Relaxed structures: CoFe

In CoFe, one Co atom in 16 was replaced by B or Cu. All runs used one cell of 32 atoms, in which the atoms and the lattice relaxed.

B substituting for Co in CoFe (Pm-3m), 1 in 16, spin-polarized, relaxed in PBEsol (Quantum ESPRESSO):
{"group": "Fm-3m", "cell": {"a": 11.117}, "sites": [["B", "4b", 0, 0, 0.5], ["Co", "4a", 0, 0, 0], ["Co", "8c", 0.25, 0.25, 0.25], ["Co", "24d", 0, 0.25, 0.25], ["Co", "24e", 0, 0, 0.2443], ["Fe", "32f", 0.1186, 0.1186, 0.3814], ["Fe", "32f", 0.1268, 0.1268, 0.1268]]}

Cu substituting for Co in CoFe (Pm-3m), 1 in 16, spin-polarized, relaxed in PBEsol (Quantum ESPRESSO):
{"group": "Fm-3m", "cell": {"a": 11.208}, "sites": [["Co", "4a", 0, 0, 0], ["Co", "8c", 0.25, 0.25, 0.25], ["Co", "24d", 0, 0.25, 0.25], ["Co", "24e", 0, 0, 0.2504], ["Cu", "4b", 0, 0, 0.5], ["Fe", "32f", 0.1248, 0.1248, 0.1248], ["Fe", "32f", 0.126, 0.126, 0.374]]}
